Relaxed structures: Y6MnAs2

Films of Y6MnAs2 with (10-10) faces were cut to different thicknesses. Each has the bulk's composition, and bare surfaces. Indices refer to the conventional cell of the ordered crystal (P-62m). The in-plane lattice was held at the bulk's, and all atoms relaxed.

Y6MnAs2 (P-62m), spin-polarized, relaxed in PBEsol:
{"group": "P-62m", "cell": {"a": 7.795, "c": 4.102}, "sites": [["As", "2c", "1/3", "2/3", 0], ["Mn", "1b", 0, 0, 0.5], ["Y", "3f", 0, 0.244, 0], ["Y", "3g", 0, 0.5904, 0.5]]}

The (10-10) surface of Y6MnAs2 (P-62m), 6.7 Å film, spin-polarized, relaxed in r2SCAN:
9
Lattice="7.8866 0 0 0 4.3116 0 0 0 18.5278" pbc="T T F"
Y 1.942 0 6.596
As 0.07 2.156 7.218
Y 5.042 2.156 7.327
Mn 4.087 0 9.264
Y 7.224 0 9.264
Y 2.184 2.156 9.264
Y 5.042 2.156 11.201
As 0.07 2.156 11.31
Y 1.942 0 11.932

The (10-10) surface of Y6MnAs2 (P-62m), 6.7 Å film, spin-polarized, relaxed in PBEsol:
9
Lattice="7.7953 0 0 0 4.1014 0 0 0 18.5278" pbc="T T F"
Y 1.901 0 6.663
As 0.053 2.051 7.245
Y 4.97 2.051 7.466
Mn 4.099 0 9.264
Y 7.118 0 9.264
Y 2.218 2.051 9.264
Y 4.97 2.051 11.062
As 0.053 2.051 11.283
Y 1.901 0 11.864

The (10-10) surface of Y6MnAs2 (P-62m), 13.5 Å film, spin-polarized, relaxed in r2SCAN:
18
Lattice="7.8866 0 0 0 4.3116 0 0 0 25.2769" pbc="T T F"
Y 1.914 0 6.584
As 0.024 2.156 7.231
Y 5 2.156 7.276
Mn 4.005 0 9.076
Y 7.215 0 9.269
Y 2.067 2.156 9.281
Y 4.968 2.156 10.861
As 0.043 2.156 11.543
Y 2.366 0 12.057
Y 6.31 0 13.22
As 3.986 2.156 13.734
Y 1.025 2.156 14.416
Y 3.272 0 16.008
Y 6.01 2.156 15.996
Mn 0.062 0 16.2
Y 1.057 2.156 18.001
As 3.968 2.156 18.046
Y 5.857 0 18.693

The (10-10) surface of Y6MnAs2 (P-62m), 13.5 Å film, spin-polarized, relaxed in PBEsol:
18
Lattice="7.7953 0 0 0 4.1014 0 0 0 25.2769" pbc="T T F"
Y 1.92 0 6.697
As 0.019 2.051 7.32
Y 4.928 2.051 7.385
Mn 3.965 0 9.069
Y 7.114 0 9.337
Y 2.096 2.051 9.32
Y 4.873 2.051 10.829
As 0.04 2.051 11.551
Y 2.328 0 12.072
Y 6.226 0 13.205
As 3.937 2.051 13.726
Y 0.975 2.051 14.448
Y 3.216 0 15.939
Y 5.994 2.051 15.956
Mn 0.068 0 16.208
Y 1.031 2.051 17.892
As 3.917 2.051 17.957
Y 5.818 0 18.58

The (10-10) surface of Y6MnAs2 (P-62m), 20.2 Å film, spin-polarized, relaxed in r2SCAN:
27
Lattice="7.8866 0 0 0 4.3116 0 0 0 32.026" pbc="T T F"
Y 1.896 0 6.537
As 0.006 2.156 7.185
Y 4.98 2.156 7.234
Mn 3.992 0 9.04
Y 7.195 0 9.22
Y 2.052 2.156 9.238
Y 4.947 2.156 10.824
As 0.016 2.156 11.482
Y 2.361 0 12.008
Y 6.286 0 13.19
As 3.986 2.156 13.721
Y 1.022 2.156 14.308
Mn 0.032 0 16.013
Y 3.291 0 16.013
Y 5.951 2.156 16.013
Y 1.022 2.156 17.718
As 3.986 2.156 18.305
Y 6.286 0 18.836
Y 2.361 0 20.018
As 0.016 2.156 20.544
Y 4.947 2.156 21.202
Y 7.195 0 22.806
Y 2.052 2.156 22.788
Mn 3.992 0 22.986
As 0.006 2.156 24.841
Y 4.98 2.156 24.792
Y 1.896 0 25.489

The (10-10) surface of Y6MnAs2 (P-62m), 20.2 Å film, spin-polarized, relaxed in PBEsol:
27
Lattice="7.7953 0 0 0 4.1014 0 0 0 32.026" pbc="T T F"
Y 1.894 0 6.703
As 7.791 2.051 7.32
Y 4.904 2.051 7.383
Mn 3.943 0 9.066
Y 7.084 0 9.336
Y 2.074 2.051 9.327
Y 4.852 2.051 10.823
As 0.007 2.051 11.538
Y 2.335 0 12.063
Y 6.222 0 13.24
As 3.953 2.051 13.751
Y 0.997 2.051 14.363
Mn 0.047 0 16.013
Y 3.245 0 16.013
Y 5.938 2.051 16.013
Y 0.997 2.051 17.663
As 3.953 2.051 18.275
Y 6.222 0 18.786
Y 2.335 0 19.963
As 0.007 2.051 20.488
Y 4.852 2.051 21.203
Y 7.084 0 22.69
Y 2.074 2.051 22.699
Mn 3.943 0 22.96
Y 4.904 2.051 24.643
As 7.791 2.051 24.706
Y 1.894 0 25.323
